Orthorhombic RbAuS2 from first principles

This crystal was derived from KAuS2 (Pmmm) by replacing K by Rb.

How was it computed?
We optimised the atoms and lattice with plane-wave r2SCAN in VASP, keeping the symmetry. We then ran the hybrid HSE06 (VASP) on the result.

Computing times, on virtual CPUs of a shared Intel Xeon server
Method | k-points | One run
r2SCAN (VASP) | 9×7×5 | 87 s on 1 CPU
MGGAC (VASP) | 9×7×5 | 84 s on 1 CPU
TPSS (VASP) | 9×7×5 | 2.1 min on 1 CPU
PBE0 (VASP) | 5×4×3 | 5.6 min on 1 CPU
HSE06 (VASP) | 5×4×3 | 4.9 min on 1 CPU
One run is the wall time to compute the 4-atom cell from scratch, at fixed geometry with those k-points, plus any analysis of its bands, orbitals and charges, which differs between methods.

The formation energy's elemental references include the S8 molecule. For the thermal conductivity, force constants were fitted to randomly displaced supercells, with k-meshes of their own, for the phonons' Boltzmann equation with three-phonon, four-phonon and isotope scattering. The crystal is perfect, ordered and at its 0 K volume, and conduction and scattering by electrons are left out. With r2SCAN or PBEsol, half of about 90 measured crystals came within a fifth and nine in ten within a factor of 2, not counting the softest and most anharmonic, for which no value is given. Where no program gave Born charges under r2SCAN, PBEsol's were used, which in eleven tests changed a value by up to 4%. A learned potential lacks long-range dipole forces, and is typically 10 to 25% from DFT.

Where are the atoms?
data_RbAuS2
_symmetry_space_group_name_H-M 'Pmmm'
_symmetry_Int_Tables_number 47
_cell_length_a 3.553
_cell_length_b 4.695
_cell_length_c 6.772
_cell_angle_alpha 90
_cell_angle_beta 90
_cell_angle_gamma 90
loop_
_atom_site_label
_atom_site_fract_x
_atom_site_fract_y
_atom_site_fract_z
S1 0.5 0.5 0.2699
Rb1 0 0 0
Au1 0 0.5 0.5

What does the calculation predict?
Method | Band gap (eV) | Formation energy (eV/atom) | Volume per atom (Å³) | Mean lattice thermal conductivity at 300 K (W/(m K))
r2SCAN | 0.64 | −0.689 | 28.24 | 2.95
HSE06 | 1.41 | n/a | n/a | n/a

In r2SCAN the gap is indirect; the valence edge is mainly S p; the conduction edge is mainly Au d and S p. PBE0 typically makes a semiconductor's gap 0.5 eV too wide. The hybrid PBE0 in the program VASP disagrees on the band gap, giving 2.12 eV. Local-orbital LDA in the program SIESTA disagrees on the band gap, giving 0.02 eV.

What is known of its stability?
At 0 K, r2SCAN finds no imaginary vibration at the zone centre.